Relaxed structures: Sn3CoNi12

In Sn3CoNi12, every Co atom was replaced by Fe, Pd or Pt. Each began in the structure of Sn3CoNi12, and the atoms and the lattice relaxed within its symmetry.

Sn3CoNi12 (P4/mmm), spin-polarized, relaxed in PBEsol (VASP):
{"group": "P4/mmm", "cell": {"a": 3.642, "c": 14.406}, "sites": [["Co", "1b", 0, 0, 0.5], ["Ni", "1c", 0.5, 0.5, 0], ["Ni", "1d", 0.5, 0.5, 0.5], ["Ni", "2h", 0.5, 0.5, 0.2574], ["Ni", "4i", 0, 0.5, 0.1291], ["Ni", "4i", 0, 0.5, 0.3884], ["Sn", "1a", 0, 0, 0], ["Sn", "2g", 0, 0, 0.2581]]}
